Relaxed structures: BaPb

Films of BaPb with (010) faces were cut to different thicknesses. Each has the bulk's composition, and bare surfaces. The in-plane lattice was held at the bulk's, and all atoms relaxed.

BaPb (Cmcm), relaxed in PBE (VASP):
{"group": "Cmcm", "cell": {"a": 5.384, "b": 12.874, "c": 4.895}, "sites": [["Ba", "4c", 0, 0.1326, 0.75], ["Pb", "4c", 0, 0.4217, 0.75]]}

The (010) surface of BaPb (Cmcm), 6.5 Å film, relaxed in PBE (VASP):
4
Lattice="4.8952 0 0 0 5.3838 0 0 0 16.4333" pbc="T T F"
Ba 3.671 2.692 6.589
Pb 1.224 0 7.191
Pb 3.671 0 9.242
Ba 1.224 2.692 9.844

The (010) surface of BaPb (Cmcm), 12.9 Å film, relaxed in PBE (VASP):
8
Lattice="4.8952 0 0 0 5.3838 0 0 0 22.8834" pbc="T T F"
Ba 3.671 2.692 6.604
Pb 1.224 0 7.184
Pb 3.671 0 9.216
Ba 1.224 2.692 9.936
Ba 3.671 0 12.947
Pb 1.224 2.692 13.668
Pb 3.671 2.692 15.7
Ba 1.224 0 16.279

The (010) surface of BaPb (Cmcm), 19.4 Å film, relaxed in PBE (VASP):
12
Lattice="4.8952 0 0 0 5.3838 0 0 0 29.3336" pbc="T T F"
Ba 3.671 2.692 6.6
Pb 1.224 0 7.177
Pb 3.671 0 9.213
Ba 1.224 2.692 9.937
Ba 3.671 0 12.957
Pb 1.224 2.692 13.658
Pb 3.671 2.692 15.676
Ba 1.224 0 16.377
Ba 3.671 2.692 19.396
Pb 1.224 0 20.121
Pb 3.671 0 22.156
Ba 1.224 2.692 22.733
